Relaxed structures: LaNiO3

In LaNiO3, one Ni atom in 8 was replaced by Mg or Zn. All runs used one cell of 40 atoms, in which the atoms and the lattice relaxed.

Mg substituting for Ni in LaNiO3 (Imma), 1 in 8, spin-polarized, relaxed in r2SCAN:
{"group": "C2/m", "cell": {"a": 10.974, "b": 10.793, "c": 9.389, "beta": 125.51}, "sites": [["La", "4i", 0.1251, 0, 0.2504], ["La", "4i", 0.1272, 0.5, 0.2507], ["La", "8j", 0.1276, 0.2505, 0.7504], ["Mg", "2c", 0, 0, 0.5], ["Ni", "2d", 0, 0.5, 0.5], ["Ni", "4f", 0.25, 0.25, 0.5], ["Ni", "4g", 0, 0.2501, 0], ["Ni", "4i", 0.2498, 0.5, 0.9987], ["O", "4i", 0.0956, 0.5, 0.7552], ["O", "4i", 0.1016, 0, 0.7605], ["O", "8j", 0.0952, 0.2507, 0.2548], ["O", "8j", 0.1448, 0.3767, 0.0338], ["O", "8j", 0.1455, 0.123, 0.0362], ["O", "8j", 0.1461, 0.3731, 0.5359], ["O", "8j", 0.1462, 0.1293, 0.5307]]}

Mg substituting for Ni in LaNiO3 (Imma), 1 in 8, spin-polarized, relaxed in PBEsol (doubtful):
{"group": "C2/m", "cell": {"a": 10.941, "b": 10.715, "c": 9.291, "beta": 126.02}, "sites": [["La", "4i", 0.1226, 0, 0.25], ["La", "4i", 0.127, 0.5, 0.2498], ["La", "8j", 0.1273, 0.2508, 0.7505], ["Mg", "2c", 0, 0, 0.5], ["Ni", "2d", 0, 0.5, 0.5], ["Ni", "4f", 0.25, 0.25, 0.5], ["Ni", "4g", 0, 0.25, 0], ["Ni", "4i", 0.2493, 0.5, 0.9962], ["O", "4i", 0.0912, 0.5, 0.7488], ["O", "4i", 0.1053, 0, 0.7618], ["O", "8j", 0.0928, 0.2497, 0.2494], ["O", "8j", 0.1401, 0.3744, 0.0295], ["O", "8j", 0.1414, 0.1247, 0.0347], ["O", "8j", 0.1415, 0.3757, 0.5334], ["O", "8j", 0.1451, 0.1294, 0.5286]]}

Zn substituting for Ni in LaNiO3 (Imma), 1 in 8, spin-polarized, relaxed in r2SCAN:
{"group": "C2/m", "cell": {"a": 10.988, "b": 10.797, "c": 9.392, "beta": 125.52}, "sites": [["La", "4i", 0.1263, 0, 0.2511], ["La", "4i", 0.1266, 0.5, 0.2498], ["La", "8j", 0.1274, 0.2504, 0.7506], ["Ni", "2d", 0, 0.5, 0.5], ["Ni", "4f", 0.25, 0.25, 0.5], ["Ni", "4g", 0, 0.2498, 0], ["Ni", "4i", 0.2494, 0.5, 0.998], ["O", "4i", 0.0947, 0.5, 0.7541], ["O", "4i", 0.1002, 0, 0.7605], ["O", "8j", 0.095, 0.2502, 0.255], ["O", "8j", 0.1447, 0.3767, 0.0335], ["O", "8j", 0.146, 0.3729, 0.5361], ["O", "8j", 0.1461, 0.123, 0.0369], ["O", "8j", 0.1475, 0.129, 0.533], ["Zn", "2c", 0, 0, 0.5]]}

Zn substituting for Ni in LaNiO3 (Imma), 1 in 8, spin-polarized, relaxed in PBEsol (doubtful):
{"group": "C2/m", "cell": {"a": 10.957, "b": 10.718, "c": 9.296, "beta": 126.03}, "sites": [["La", "4i", 0.124, 0, 0.2507], ["La", "4i", 0.1261, 0.5, 0.2489], ["La", "8j", 0.1272, 0.2505, 0.7505], ["Ni", "2d", 0, 0.5, 0.5], ["Ni", "4f", 0.25, 0.25, 0.5], ["Ni", "4g", 0, 0.2498, 0], ["Ni", "4i", 0.249, 0.5, 0.9956], ["O", "4i", 0.0909, 0.5, 0.7482], ["O", "4i", 0.1035, 0, 0.7618], ["O", "8j", 0.0924, 0.2492, 0.2495], ["O", "8j", 0.14, 0.3745, 0.0296], ["O", "8j", 0.1414, 0.3753, 0.5334], ["O", "8j", 0.142, 0.1248, 0.0355], ["O", "8j", 0.1465, 0.129, 0.5312], ["Zn", "2c", 0, 0, 0.5]]}
